Relaxed structures: AgCuCl6

Hydrostatic pressure was applied to AgCuCl6. The atoms and the lattice relaxed at each pressure.

AgCuCl6 (R-3), unstable to distortion according to a learned potential, relaxed in r2SCAN (VASP):
{"group": "R-3", "cell": {"a": 6.162, "c": 16.302}, "sites": [["Ag", "3a", 0, 0, 0], ["Cl", "18f", 0.0113, 0.6458, 0.2472], ["Cu", "3b", 0, 0, 0.5]]}

AgCuCl6 (R-3), at 1.5 GPa, relaxed in r2SCAN (VASP):
{"group": "R-3", "cell": {"a": 6.002, "c": 16.301}, "sites": [["Ag", "3a", 0, 0, 0], ["Cl", "18f", 0.0074, 0.6857, 0.5805], ["Cu", "3b", 0, 0, 0.5]]}

AgCuCl6 (R-3), at 1.5 GPa, relaxed in PBEsol (GPAW):
{"group": "R-3", "cell": {"a": 5.932, "c": 16.092}, "sites": [["Ag", "3a", 0, 0, 0], ["Cl", "18f", 0.0023, 0.323, 0.5806], ["Cu", "3b", 0, 0, 0.5]]}

AgCuCl6 (R-3), at 3 GPa, relaxed in r2SCAN (VASP):
{"group": "R-3", "cell": {"a": 5.892, "c": 16.282}, "sites": [["Ag", "3a", 0, 0, 0], ["Cl", "18f", 0.0013, 0.6787, 0.4194], ["Cu", "3b", 0, 0, 0.5]]}

AgCuCl6 (R-3), at 3 GPa, relaxed in PBEsol (GPAW):
{"group": "R-3", "cell": {"a": 5.793, "c": 16.193}, "sites": [["Ag", "3a", 0, 0, 0], ["Cl", "18f", 0.0025, 0.3444, 0.0859], ["Cu", "3b", 0, 0, 0.5]]}

AgCuCl6 (R-3), at 4.5 GPa, relaxed in r2SCAN (VASP):
{"group": "R-3", "cell": {"a": 5.812, "c": 16.241}, "sites": [["Ag", "3a", 0, 0, 0], ["Cl", "18f", 0.0049, 0.6592, 0.086], ["Cu", "3b", 0, 0, 0.5]]}

AgCuCl6 (R-3), at 4.5 GPa, relaxed in PBEsol (GPAW):
{"group": "R-3", "cell": {"a": 5.695, "c": 16.242}, "sites": [["Ag", "3a", 0, 0, 0], ["Cl", "18f", 0.0045, 0.6549, 0.9142], ["Cu", "3b", 0, 0, 0.5]]}
